Hexagonal Sc6ZnBi2 from first principles

The starting structure is a calculated one from the Alexandria database (agm002238667).

Structure relaxed by r2SCAN in our DFT code. Also run on that structure: the hybrid HSE06 (our DFT code). Relaxed separately: PBEsol (our DFT code) and the machine-learned potential SevenNet-l3i5.

Computing times, on virtual CPUs of a shared AMD EPYC server
Method | k-points | One run
r2SCAN (our DFT code) | 5×5×8 | 57 s on 1 CPU
r2SCAN (VASP) | 5×5×8 | not given
PBEsol (our DFT code) | 5×5×8 | 35 s on 1 CPU
r2SCAN+D3(BJ)-ATM+SOC (our DFT code) | 5×5×8 | 73 s on 2 CPUs
HSE06 (our DFT code) | 5×5×8 | 84 s on 6 CPUs
SevenNet-l3i5 | n/a | under 1 s on 1 CPU
One run is the wall time to compute the 9-atom cell from scratch, at fixed geometry with those k-points, plus any analysis of its bands, orbitals and charges, which differs between methods.

HSE06 tends to make a metal's bands too wide and its moments too large, so a GGA is often nearer to measurement. The density of states is a broadened average over interpolated bands, and can be 20% or more from the value at the Fermi level itself.

data_Sc6ZnBi2
_symmetry_space_group_name_H-M 'P-62m'
_symmetry_Int_Tables_number 189
_cell_length_a 7.831
_cell_length_b 7.831
_cell_length_c 3.975
_cell_angle_alpha 90
_cell_angle_beta 90
_cell_angle_gamma 120
loop_
_atom_site_label
_atom_site_fract_x
_atom_site_fract_y
_atom_site_fract_z
Sc1 0 0.6125 0
Sc2 0 0.2475 0.5
Zn1 0 0 0
Bi1 0.3333 0.6667 0.5

At 0 K, PBEsol finds no imaginary vibration at the zone centre.

Property | r2SCAN | HSE06 | PBEsol | SevenNet-l3i5
Formation energy (eV/atom) | −0.520 | n/a | −0.468 | −0.472
Volume per atom (Å³) | 23.46 | n/a | 22.71 | 23.92
Bulk modulus (GPa) | n/a | n/a | 72 | 59
Density of states at E_F (states/eV per atom) | 1.21 | 0.70 | 1.55 | n/a
Shear modulus (GPa) | n/a | n/a | 44 | 22
Debye temperature from elasticity (K) | n/a | n/a | 312 | 225
Highest phonon at Γ (cm⁻¹) | n/a | n/a | 229 | 193

It has no band gap in r2SCAN, and the states at the Fermi level are mainly Sc d. It has none in HSE06 either.